Triclinic CsYIn2Br3Cl3 from first principles

CsYIn2Br3Cl3 was modelled from CsYIn2Cl6 (R3) by replacing 50% of the Cl by Br in an ordered pattern.

Method
The geometry is from PBEsol (our DFT code, 420 eV cutoff). Values from the hybrid HSE06 (our DFT code) and MS1 (VASP) follow a separate relaxation.

Computing times, on virtual CPUs of a shared AMD EPYC server
Method | k-points | One run
PBEsol (our DFT code) | 4×4×4 | 90 s on 1 CPU
MS1 (VASP) | 4×4×4 | not given
HSE06 (our DFT code) | 2×2×2 | 71 s on 1 CPU
HISS (our DFT code) | 2×2×2 | 75 s on 1 CPU
One run is the wall time to compute the 10-atom cell from scratch, at fixed geometry with those k-points, plus any analysis of its bands, orbitals and charges, which differs between methods. Semilocal runs correct the energies, forces and stresses of HSE06 (our DFT code) and HISS (our DFT code) for a coarse k-mesh, and a single run's time leaves them out.

The formation energy's elemental references include the Br2 molecule. MS1 is a meta-GGA “made simple”, with one fitted parameter. MS1 typically makes a semiconductor's gap 0.6 eV too narrow. The HSE06 k-mesh is coarse, which can put its gap about 0.05 eV off.

Structure
Triclinic, P1 (No. 1), with a = 7.189 Å, b = 7.890 Å, c = 8.051 Å, α = 95.7°, β = 116.2°, γ = 111.8°
Cl (0.771, 0.574, 0.626), (0.138, 0.438, 0.230), (0.591, 0.151, 0.187)
Br (0.091, 0.248, 0.672), (0.373, 0.808, 0.690), (0.747, 0.642, 0.173)
Y (0.959, 0.473, 0.446)
In (0.599, 0.294, 0.849), (0.570, 0.805, 0.401)
Cs (0.013, 0.993, 0.006)

Cs has 3 Br at 3.50 to 3.70 and 3 Cl at 3.37 to 3.51 Å; Y has 3 Br at 2.77 to 2.84 and 3 Cl at 2.62 to 2.63 Å; In has 3 Br at 3.07 to 3.54 and 3 Cl at 2.94 to 3.36 Å.

Properties
Property | PBEsol | HSE06 | MS1
Band gap (eV) | 2.90 | 4.22 | 3.65
Formation energy (eV/atom) | −1.586 | −1.692 | −1.619
Volume per atom (Å³) | 36.09 | 40.10 | 39.80
Mean static permittivity | 11.8 | n/a | n/a
Bulk modulus (GPa) | 8 | 6 | n/a
Harmonic-mean electron mass (m_e) | 0.867 | n/a | n/a

In PBEsol the gap is indirect; the valence edge is mainly In s and Br p. LDA in the program GPAW has no result, as it relaxes the crystal to another structure. VdW-DF-cx in the program Quantum ESPRESSO has no result, as it relaxes the crystal to another structure.

Stability
At 0 K, PBEsol finds no imaginary vibration at the zone centre.